Relaxed structures: Cd5SSe4

Films of Cd5SSe4 with (100) faces were cut to different thicknesses. Each has the bulk's composition, and bare surfaces. Indices refer to the conventional cell of the ordered crystal (I-4m2). On the cubic axes of the simpler crystal in which S and Se aren't told apart, (100) is of the type {110}. The in-plane lattice was held at the bulk's, and all atoms relaxed.

Cd5SSe4 (I-4m2), relaxed in HSE06:
{"group": "I-4m2", "cell": {"a": 4.31, "c": 30.429}, "sites": [["Cd", "2b", 0, 0, 0.5], ["Cd", "4e", 0, 0, 0.1021], ["Cd", "4e", 0, 0, 0.2961], ["S", "2d", 0, 0.5, 0.75], ["Se", "4f", 0, 0.5, 0.153], ["Se", "4f", 0, 0.5, 0.551]]}

Cd5SSe4 (I-4m2), relaxed in r2SCAN+rVV10:
{"group": "I-4m2", "cell": {"a": 4.282, "c": 30.195}, "sites": [["Cd", "2b", 0, 0, 0.5], ["Cd", "4e", 0, 0, 0.1021], ["Cd", "4e", 0, 0, 0.296], ["S", "2d", 0, 0.5, 0.75], ["Se", "4f", 0, 0.5, 0.1531], ["Se", "4f", 0, 0.5, 0.5511]]}

The (100) surface of Cd5SSe4 (I-4m2), 4.3 Å film, relaxed in HSE06:
20
Lattice="4.3097 0 0 0 30.4295 0 0 0 15.1338" pbc="T T F"
Se 0 4.664 6.237
Se 0 10.981 6.235
Se 0 16.91 6.186
Se 0 29.177 6.206
S 0 23.074 6.673
Cd 2.155 5.817 7.098
Cd 2.155 17.992 7.148
Cd 2.155 12.023 7.235
Cd 2.155 30.235 7.197
Cd 2.155 24.095 7.409
Cd 0 8.88 7.724
Cd 0 15.021 7.937
Cd 0 27.238 7.899
Cd 0 2.777 7.986
Cd 0 21.032 8.035
S 2.155 7.86 8.46
Se 2.155 1.695 8.948
Se 2.155 13.963 8.928
Se 2.155 19.879 8.896
Se 2.155 26.196 8.899

The (100) surface of Cd5SSe4 (I-4m2), 4.3 Å film, relaxed in PBEsol:
20
Lattice="4.2673 0 0 0 30.097 0 0 0 15.1338" pbc="T T F"
Se 0 4.628 6.242
Se 0 10.852 6.234
Se 0 16.724 6.173
Se 0 28.86 6.193
S 0 22.827 6.616
Cd 2.134 5.762 7.144
Cd 2.134 17.79 7.167
Cd 2.134 29.899 7.218
Cd 2.134 11.886 7.256
Cd 2.134 23.83 7.393
Cd 0 8.781 7.741
Cd 0 14.85 7.916
Cd 0 26.935 7.877
Cd 0 2.741 7.967
Cd 0 20.81 7.99
S 2.134 7.778 8.517
Se 2.134 13.812 8.941
Se 2.134 19.677 8.892
Se 2.134 25.901 8.899
Se 2.134 1.676 8.961

The (100) surface of Cd5SSe4 (I-4m2), 4.3 Å film, relaxed in r2SCAN:
20
Lattice="4.304 0 0 0 30.3634 0 0 0 15.1338" pbc="T T F"
Se 0 4.666 6.242
Se 0 10.957 6.235
Se 0 16.874 6.174
Se 0 29.12 6.194
S 0 23.031 6.636
Cd 2.152 5.805 7.133
Cd 2.152 17.943 7.161
Cd 2.152 30.162 7.213
Cd 2.152 11.991 7.253
Cd 2.152 24.041 7.401
Cd 0 8.859 7.733
Cd 0 14.98 7.921
Cd 0 27.173 7.88
Cd 0 2.761 7.973
Cd 0 20.987 8
S 2.152 7.85 8.498
Se 2.152 13.938 8.939
Se 2.152 19.848 8.892
Se 2.152 26.139 8.899
Se 2.152 1.692 8.96

The (100) surface of Cd5SSe4 (I-4m2), 4.3 Å film, relaxed in r2SCAN+rVV10:
20
Lattice="4.2824 0 0 0 30.1973 0 0 0 15.1338" pbc="T T F"
Se 0 4.633 6.235
Se 0 10.903 6.225
Se 0 16.775 6.159
Se 0 28.963 6.179
S 0 22.906 6.622
Cd 2.141 5.771 7.142
Cd 2.141 17.839 7.163
Cd 2.141 29.997 7.216
Cd 2.141 11.932 7.26
Cd 2.141 23.914 7.404
Cd 0 8.816 7.729
Cd 0 14.899 7.917
Cd 0 27.031 7.874
Cd 0 2.74 7.97
Cd 0 20.869 7.992
S 2.141 7.807 8.511
Se 2.141 19.732 8.899
Se 2.141 26.002 8.908
Se 2.141 1.676 8.974
Se 2.141 13.865 8.955

The (100) surface of Cd5SSe4 (I-4m2), 6.4 Å film, relaxed in HSE06:
30
Lattice="4.3097 0 0 0 30.4295 0 0 0 17.2675" pbc="T T F"
Se 0 4.691 6.32
Se 0 10.56 6.305
Se 0 16.725 6.315
Se 0 28.934 6.316
S 0 22.892 6.452
Cd 2.155 5.982 6.9
Cd 2.155 11.861 6.866
Cd 2.155 18.03 6.869
Cd 2.155 24.052 6.871
Cd 2.155 30.238 6.873
Se 2.155 1.755 8.634
Cd 0 3.362 8.634
S 2.155 7.806 8.634
Cd 0 9.259 8.634
Se 2.155 13.801 8.634
Cd 0 15.408 8.634
Se 2.155 19.972 8.634
Cd 0 21.569 8.634
Se 2.155 26.009 8.634
Cd 0 27.612 8.634
Cd 2.155 5.982 10.368
Cd 2.155 11.861 10.401
Cd 2.155 18.03 10.399
Cd 2.155 24.052 10.397
Cd 2.155 30.238 10.394
S 0 22.892 10.816
Se 0 4.691 10.947
Se 0 10.56 10.963
Se 0 16.725 10.953
Se 0 28.934 10.951

The (100) surface of Cd5SSe4 (I-4m2), 6.4 Å film, relaxed in PBEsol:
30
Lattice="4.2673 0 0 0 30.097 0 0 0 17.2675" pbc="T T F"
Se 0 4.633 6.317
Se 0 10.428 6.304
Se 0 16.526 6.314
Se 0 28.612 6.317
S 0 22.628 6.448
Cd 2.134 11.711 6.921
Cd 2.134 17.813 6.923
Cd 2.134 23.774 6.927
Cd 2.134 29.899 6.929
Cd 2.134 5.906 6.951
Se 2.134 1.766 8.634
Cd 0 3.363 8.634
S 2.134 7.746 8.634
Cd 0 9.184 8.634
Se 2.134 13.668 8.634
Cd 0 15.264 8.634
Se 2.134 19.773 8.634
Cd 0 21.358 8.634
Se 2.134 25.749 8.634
Cd 0 27.343 8.634
Cd 2.134 5.906 10.316
Cd 2.134 11.711 10.347
Cd 2.134 17.813 10.344
Cd 2.134 23.774 10.34
Cd 2.134 29.899 10.338
S 0 22.628 10.819
Se 0 4.633 10.951
Se 0 10.428 10.964
Se 0 16.526 10.953
Se 0 28.612 10.951

The (100) surface of Cd5SSe4 (I-4m2), 6.4 Å film, relaxed in r2SCAN:
30
Lattice="4.304 0 0 0 30.3634 0 0 0 17.2675" pbc="T T F"
Se 0 4.681 6.311
Se 0 10.527 6.295
Se 0 16.68 6.309
Se 0 28.871 6.31
S 0 22.836 6.442
Cd 2.152 5.965 6.917
Cd 2.152 11.82 6.888
Cd 2.152 17.978 6.892
Cd 2.152 23.991 6.894
Cd 2.152 30.167 6.897
Se 2.152 1.769 8.634
Cd 0 3.377 8.634
S 2.152 7.803 8.634
Cd 0 9.253 8.634
Se 2.152 13.776 8.634
Cd 0 15.385 8.634
Se 2.152 19.938 8.634
Cd 0 21.536 8.634
Se 2.152 25.965 8.634
Cd 0 27.57 8.634
Cd 2.152 5.965 10.35
Cd 2.152 11.82 10.38
Cd 2.152 17.978 10.375
Cd 2.152 23.991 10.374
Cd 2.152 30.167 10.37
S 0 22.836 10.826
Se 0 4.681 10.957
Se 0 10.527 10.972
Se 0 16.68 10.959
Se 0 28.871 10.958

The (100) surface of Cd5SSe4 (I-4m2), 6.4 Å film, relaxed in r2SCAN+rVV10:
30
Lattice="4.2824 0 0 0 30.1973 0 0 0 17.2675" pbc="T T F"
Se 0 4.649 6.306
Se 0 10.457 6.29
Se 0 16.577 6.305
Se 0 28.707 6.306
S 0 22.703 6.436
Cd 2.141 5.936 6.923
Cd 2.141 11.753 6.895
Cd 2.141 17.877 6.901
Cd 2.141 23.862 6.901
Cd 2.141 30.005 6.906
Se 2.141 1.767 8.634
Cd 0 3.375 8.634
S 2.141 7.766 8.634
Cd 0 9.215 8.634
Se 2.141 13.702 8.634
Cd 0 15.309 8.634
Se 2.141 19.832 8.634
Cd 0 21.428 8.634
Se 2.141 25.829 8.634
Cd 0 27.433 8.634
Cd 2.141 5.936 10.344
Cd 2.141 11.753 10.373
Cd 2.141 17.877 10.367
Cd 2.141 23.862 10.366
Cd 2.141 30.005 10.362
S 0 22.703 10.831
Se 0 4.649 10.961
Se 0 10.457 10.977
Se 0 16.577 10.963
Se 0 28.707 10.961

The (100) surface of Cd5SSe4 (I-4m2), 8.5 Å film, relaxed in HSE06:
40
Lattice="4.3097 0 0 0 30.4295 0 0 0 19.4013" pbc="T T F"
Se 0 16.767 6.247
Se 0 28.955 6.213
Se 0 4.734 6.302
Se 0 10.564 6.319
S 0 22.885 6.358
Cd 2.155 23.993 6.907
Cd 2.155 11.801 7.042
Cd 2.155 17.997 6.978
Cd 2.155 30.169 6.969
Cd 2.155 5.926 7.097
Cd 0 3.206 8.429
Cd 0 15.319 8.431
Cd 0 21.487 8.444
Cd 0 27.485 8.383
Cd 0 9.154 8.533
Se 2.155 25.939 8.644
Se 2.155 1.66 8.72
Se 2.155 13.775 8.738
Se 2.155 19.943 8.702
S 2.155 7.751 8.796
S 0 22.966 10.605
Se 0 4.728 10.699
Se 0 16.875 10.682
Se 0 28.99 10.663
Se 0 10.724 10.757
Cd 2.155 24.369 10.868
Cd 2.155 0.104 10.97
Cd 2.155 6.272 10.957
Cd 2.155 12.27 11.018
Cd 2.155 18.421 10.972
Cd 0 21.14 12.305
Cd 0 2.783 12.424
Cd 0 14.954 12.433
Cd 0 27.015 12.36
Cd 0 8.778 12.494
S 2.155 7.671 13.043
Se 2.155 19.949 13.099
Se 2.155 25.779 13.082
Se 2.155 1.552 13.155
Se 2.155 13.74 13.188

The (100) surface of Cd5SSe4 (I-4m2), 8.5 Å film, relaxed in PBEsol:
40
Lattice="4.2673 0 0 0 30.097 0 0 0 19.4013" pbc="T T F"
Se 0 16.592 6.25
Se 0 28.629 6.23
Se 0 4.674 6.305
Se 0 10.444 6.315
S 0 22.632 6.373
Cd 2.134 17.79 7.046
Cd 2.134 23.713 6.99
Cd 2.134 29.813 7.046
Cd 2.134 11.651 7.1
Cd 2.134 5.834 7.159
Cd 0 3.178 8.429
Cd 0 15.167 8.423
Cd 0 27.198 8.401
Cd 0 9.062 8.52
Cd 0 21.269 8.458
Se 2.134 19.739 8.735
Se 2.134 25.668 8.686
Se 2.134 1.65 8.751
S 2.134 7.679 8.806
Se 2.134 13.638 8.75
S 0 22.727 10.595
Se 0 4.69 10.666
Se 0 10.619 10.715
Se 0 16.699 10.65
Se 0 28.687 10.651
Cd 2.134 6.22 10.943
Cd 2.134 24.11 10.881
Cd 2.134 0.118 10.979
Cd 2.134 12.15 11.001
Cd 2.134 18.226 10.972
Cd 0 20.882 12.242
Cd 0 26.7 12.301
Cd 0 2.741 12.355
Cd 0 8.665 12.411
Cd 0 14.764 12.356
S 2.134 7.583 13.028
Se 2.134 19.722 13.096
Se 2.134 25.493 13.087
Se 2.134 1.543 13.152
Se 2.134 13.58 13.171

The (100) surface of Cd5SSe4 (I-4m2), 8.5 Å film, relaxed in r2SCAN:
40
Lattice="4.304 0 0 0 30.3634 0 0 0 19.4013" pbc="T T F"
Se 0 16.737 6.237
Se 0 28.889 6.212
Se 0 4.723 6.29
Se 0 10.538 6.303
S 0 22.837 6.351
Cd 2.152 23.93 6.945
Cd 2.152 17.948 7.011
Cd 2.152 30.085 7.007
Cd 2.152 5.897 7.122
Cd 2.152 11.757 7.068
Cd 0 3.205 8.421
Cd 0 15.294 8.42
Cd 0 21.45 8.442
Cd 0 27.433 8.387
Cd 0 9.138 8.519
Se 2.152 1.663 8.734
Se 2.152 13.752 8.74
Se 2.152 19.91 8.717
Se 2.152 25.889 8.665
S 2.152 7.742 8.801
S 0 22.923 10.6
Se 0 4.728 10.684
Se 0 10.708 10.737
Se 0 16.845 10.667
Se 0 28.934 10.661
Cd 2.152 24.32 10.882
Cd 2.152 0.112 10.981
Cd 2.152 6.269 10.959
Cd 2.152 12.251 11.014
Cd 2.152 18.387 10.98
Cd 0 21.078 12.279
Cd 0 26.939 12.333
Cd 0 2.767 12.39
Cd 0 14.903 12.395
Cd 0 8.748 12.457
S 2.152 7.655 13.051
Se 2.152 19.904 13.111
Se 2.152 25.72 13.098
Se 2.152 1.556 13.164
Se 2.152 13.707 13.19

The (100) surface of Cd5SSe4 (I-4m2), 8.5 Å film, relaxed in r2SCAN+rVV10:
40
Lattice="4.2824 0 0 0 30.1973 0 0 0 19.4013" pbc="T T F"
Se 0 16.639 6.236
Se 0 28.733 6.204
Se 0 4.7 6.289
Se 0 10.474 6.307
S 0 22.706 6.339
Cd 2.141 17.843 7.035
Cd 2.141 23.797 6.958
Cd 2.141 29.92 7.027
Cd 2.141 5.865 7.147
Cd 2.141 11.686 7.097
Cd 0 3.192 8.416
Cd 0 15.211 8.418
Cd 0 21.334 8.432
Cd 0 27.287 8.376
Cd 0 9.09 8.523
Se 2.141 1.658 8.749
Se 2.141 19.802 8.73
Se 2.141 25.751 8.671
S 2.141 7.703 8.822
Se 2.141 13.678 8.76
S 0 22.802 10.579
Se 0 28.777 10.641
Se 0 4.703 10.671
Se 0 10.653 10.73
Se 0 16.757 10.653
Cd 2.141 24.189 10.878
Cd 2.141 0.113 10.983
Cd 2.141 6.236 10.97
Cd 2.141 12.189 11.026
Cd 2.141 18.291 10.985
Cd 0 20.964 12.254
Cd 0 26.785 12.304
Cd 0 2.744 12.366
Cd 0 8.698 12.443
Cd 0 14.822 12.374
S 2.141 7.608 13.062
Se 2.141 19.799 13.112
Se 2.141 25.572 13.094
Se 2.141 1.54 13.166
Se 2.141 13.635 13.197
